Relaxed structures: TaPd9Zn2

One point defect at a time was put into TaPd9Zn2: Zn vacancy; Pd vacancy (site 1 of 4). The perfect cell has 48 atoms. Its lattice was held, and the atoms relaxed.

A neutral Zn vacancy in TaPd9Zn2 (P4/mmm), 48-atom cell, relaxed in r2SCAN:
{"group": "I4mm", "cell": {"a": 7.798, "c": 23.351}, "sites": [["Pd", "8c", 0.247, 0.247, 0.6656], ["Pd", "8c", 0.2478, 0.2478, 0.334], ["Pd", "8c", 0.249, 0.249, 0.0003], ["Pd", "8d", 0, 0.2488, 0.2489], ["Pd", "8d", 0, 0.2499, 0.4182], ["Pd", "8d", 0, 0.2499, 0.9174], ["Pd", "8d", 0, 0.2502, 0.5823], ["Pd", "8d", 0, 0.2505, 0.083], ["Pd", "8d", 0, 0.2512, 0.7502], ["Ta", "2a", 0, 0, 0.0005], ["Ta", "2a", 0, 0, 0.4998], ["Ta", "4b", 0, 0.5, 0.0005], ["Zn", "2a", 0, 0, 0.3298], ["Zn", "2a", 0, 0, 0.6701], ["Zn", "2a", 0, 0, 0.83], ["Zn", "4b", 0, 0.5, 0.1699], ["Zn", "4b", 0, 0.5, 0.3296]]}

A neutral Zn vacancy in TaPd9Zn2 (P4/mmm), 48-atom cell, relaxed in PBEsol:
{"group": "I4mm", "cell": {"a": 7.746, "c": 23.179}, "sites": [["Pd", "8c", 0.248, 0.248, 0.666], ["Pd", "8c", 0.2481, 0.2481, 0.3336], ["Pd", "8c", 0.2492, 0.2492, 0.0003], ["Pd", "8d", 0, 0.2484, 0.2488], ["Pd", "8d", 0, 0.2499, 0.4177], ["Pd", "8d", 0, 0.25, 0.9171], ["Pd", "8d", 0, 0.2502, 0.0835], ["Pd", "8d", 0, 0.2502, 0.5829], ["Pd", "8d", 0, 0.2513, 0.75], ["Ta", "2a", 0, 0, 0.0006], ["Ta", "2a", 0, 0, 0.4999], ["Ta", "4b", 0, 0.5, 0.0005], ["Zn", "2a", 0, 0, 0.33], ["Zn", "2a", 0, 0, 0.6697], ["Zn", "2a", 0, 0, 0.8301], ["Zn", "4b", 0, 0.5, 0.1696], ["Zn", "4b", 0, 0.5, 0.3299]]}

A neutral Pd vacancy (site 1 of 4) in TaPd9Zn2 (P4/mmm), 48-atom cell, relaxed in r2SCAN:
{"group": "I4/mmm", "cell": {"a": 7.798, "c": 23.351}, "sites": [["Pd", "2a", 0, 0, 0], ["Pd", "4c", 0, 0.5, 0], ["Pd", "4e", 0, 0, 0.1653], ["Pd", "4e", 0, 0, 0.3354], ["Pd", "8g", 0, 0.5, 0.1646], ["Pd", "16n", 0, 0.2442, 0.4208], ["Pd", "16n", 0, 0.2504, 0.2498], ["Pd", "16n", 0, 0.251, 0.0821], ["Ta", "8h", 0.2472, 0.2472, 0.5], ["Zn", "16m", 0.2496, 0.2496, 0.3301]]}

A neutral Pd vacancy (site 1 of 4) in TaPd9Zn2 (P4/mmm), 48-atom cell, relaxed in PBEsol:
{"group": "I4/mmm", "cell": {"a": 7.746, "c": 23.179}, "sites": [["Pd", "2a", 0, 0, 0], ["Pd", "4c", 0, 0.5, 0], ["Pd", "4e", 0, 0, 0.1656], ["Pd", "4e", 0, 0, 0.3347], ["Pd", "8g", 0, 0.5, 0.1651], ["Pd", "16n", 0, 0.2446, 0.4199], ["Pd", "16n", 0, 0.2504, 0.2497], ["Pd", "16n", 0, 0.2509, 0.0824], ["Ta", "8h", 0.2467, 0.2467, 0.5], ["Zn", "16m", 0.2495, 0.2495, 0.3304]]}
